Relaxed structures: Si5C

One point defect at a time was put into Si5C: C vacancy; Si vacancy (site 5 of 5). The perfect cell has 48 atoms. Its lattice was held, and the atoms relaxed.

Si5C (P2/m), relaxed in r2SCAN:
{"group": "P2/m", "cell": {"a": 6.275, "b": 3.573, "c": 8.847, "beta": 90.71}, "sites": [["C", "2m", 0.4968, 0, 0.5917], ["Si", "2m", 0.1783, 0, 0.0343], ["Si", "2m", 0.2169, 0, 0.3037], ["Si", "2n", 0.0043, 0.5, 0.3713], ["Si", "2n", 0.3479, 0.5, 0.9313], ["Si", "2n", 0.3682, 0.5, 0.6708]]}

Si5C (P2/m), relaxed in PBEsol:
{"group": "P2/m", "cell": {"a": 6.246, "b": 3.552, "c": 8.817, "beta": 90.73}, "sites": [["C", "2m", 0.4956, 0, 0.5901], ["Si", "2m", 0.1793, 0, 0.0339], ["Si", "2m", 0.2208, 0, 0.3032], ["Si", "2n", 0.0033, 0.5, 0.3703], ["Si", "2n", 0.3504, 0.5, 0.9273], ["Si", "2n", 0.3724, 0.5, 0.6667]]}

A neutral Si vacancy (site 5 of 5) in Si5C (P2/m), 48-atom cell, relaxed in r2SCAN:
47
Lattice="6.2745 7.1461 0.0389 6.2745 -7.1461 0.0389 6.2196 0 -8.8075" pbc="T T T"
Si 11.463 -3.554 -8.496
Si 17.738 0.062 -8.457
Si 11.084 0.192 -8.429
Si 9.182 1.827 -8.437
Si 11.084 3.462 -8.429
Si 8.305 -1.782 -8.229
Si 14.58 -1.71 -8.19
Si 14.62 1.827 -8.167
Si 4.877 0.045 -6.155
Si 11.151 -3.537 -6.116
Si 11.103 0.029 -6.064
Si 11.103 3.626 -6.064
Si 8.591 1.827 -6.025
Si 8.516 -1.754 -5.917
Si 14.791 -1.738 -5.878
Si 14.799 1.827 -5.864
Si 6.228 1.827 -5.551
Si 6.197 -1.747 -5.512
Si 12.471 -1.745 -5.473
Si 12.457 1.827 -5.489
C 9.346 -3.516 -5.22
C 9.327 0.035 -5.172
C 15.62 0.025 -5.181
C 9.327 3.62 -5.172
C 3.106 -0.011 -3.65
C 9.38 -3.481 -3.612
C 9.347 0.052 -3.549
C 9.347 3.602 -3.549
Si 6.232 -1.77 -3.226
Si 12.507 -1.722 -3.188
Si 6.149 1.827 -3.242
Si 12.529 1.827 -3.217
Si 3.893 -1.76 -2.9
Si 10.167 -1.732 -2.861
Si 10.174 1.827 -2.853
Si 7.636 -3.545 -2.673
Si 3.777 1.827 -2.688
Si 7.528 0.065 -2.649
Si 13.911 0.054 -2.634
Si 7.528 3.59 -2.649
Si 4.041 -1.759 -0.579
Si 10.316 -1.732 -0.54
Si 10.327 1.827 -0.544
Si 7.559 -3.671 -0.307
Si 7.185 0.097 -0.266
Si 1.284 0.179 -0.346
Si 7.185 3.557 -0.266

A neutral Si vacancy (site 5 of 5) in Si5C (P2/m), 48-atom cell, relaxed in PBEsol:
47
Lattice="6.2462 7.1034 0.0398 6.2462 -7.1034 0.0398 6.19 0 -8.7772" pbc="T T T"
Si 11.408 -3.53 -8.476
Si 17.655 0.06 -8.436
Si 11.016 0.213 -8.434
Si 9.133 1.816 -8.357
Si 11.016 3.419 -8.434
Si 8.262 -1.769 -8.179
Si 14.508 -1.701 -8.139
Si 14.563 1.816 -8.109
Si 11.078 -3.514 -6.102
Si 4.832 0.043 -6.142
Si 11.028 0.028 -6.065
Si 11.028 3.605 -6.065
Si 8.559 1.816 -5.976
Si 8.494 -1.741 -5.875
Si 14.74 -1.729 -5.835
Si 14.754 1.816 -5.813
Si 6.169 -1.74 -5.491
Si 12.415 -1.731 -5.451
Si 6.197 1.816 -5.528
Si 12.403 1.816 -5.487
C 9.302 -3.496 -5.186
C 9.275 0.039 -5.147
C 15.548 0.026 -5.146
C 9.275 3.594 -5.147
C 3.11 -0.013 -3.65
C 9.356 -3.457 -3.61
C 9.312 0.056 -3.557
C 9.312 3.577 -3.557
Si 6.209 -1.769 -3.194
Si 12.456 -1.701 -3.154
Si 6.108 1.816 -3.214
Si 12.473 1.816 -3.204
Si 3.862 -1.755 -2.915
Si 10.108 -1.715 -2.875
Si 10.113 1.816 -2.87
Si 7.64 -3.535 -2.651
Si 3.734 1.816 -2.677
Si 7.522 0.068 -2.635
Si 13.887 0.065 -2.611
Si 7.522 3.565 -2.635
Si 4.007 -1.749 -0.601
Si 10.253 -1.721 -0.561
Si 10.267 1.816 -0.567
Si 7.533 -3.672 -0.291
Si 7.15 0.101 -0.261
Si 1.286 0.201 -0.33
Si 7.15 3.532 -0.261
